TiRhCu2Al8 (P422)

The starting structure is that of Al2Cu (I4/mcm), with 1/4 of the Cu replaced by Ti and 1/4 of the Cu replaced by Rh in one ordered arrangement.

Structure relaxed by PBEsol in the program VASP. Relaxed separately: the machine-learned potential SevenNet-0.

Computing times, on virtual CPUs of a shared server
Method | k-points | One run
PBEsol (VASP) | 6×6×7 | 4.5 min on 1 CPU
rSCAN (VASP) | 6×6×7 | 6.1 min on 4 CPUs
SevenNet-0 | n/a | under 1 s on 1 CPU
One run is the wall time to compute the 12-atom cell from scratch, at fixed geometry with those k-points, plus any analysis of its bands, orbitals and charges, which differs between methods.

The density of states is a broadened average over interpolated bands, and can be 20% or more from the value at the Fermi level itself.

Property | PBEsol | SevenNet-0
Formation energy (eV/atom) | −0.237 | −0.347
Volume per atom (Å³) | 15.49 | 15.66
Bulk modulus (GPa) | n/a | 102
Density of states within 0.4 eV of E_F (states/eV per atom) | 0.48 | n/a

It has no band gap in PBEsol, and the states at the Fermi level are mainly Ti d and Al p.

At 0 K, SevenNet-0 finds no imaginary vibration in a supercell of 24 atoms.

The crystal is tetragonal (P422). Its primitive cell in POSCAR format:
TiRhCu2Al8
1.0
6.1294 0 0
0 6.1294 0
0 0 4.9472
Al Ti Cu Rh
8 1 2 1
Direct
0.1523 0.3344 0.7367
0.6656 0.1523 0.7367
0.8477 0.3344 0.2633
0.3344 0.1523 0.2633
0.6656 0.8477 0.2633
0.1523 0.6656 0.2633
0.3344 0.8477 0.7367
0.8477 0.6656 0.7367
0.5 0.5 0
0 0 0.5
0 0 0
0.5 0.5 0.5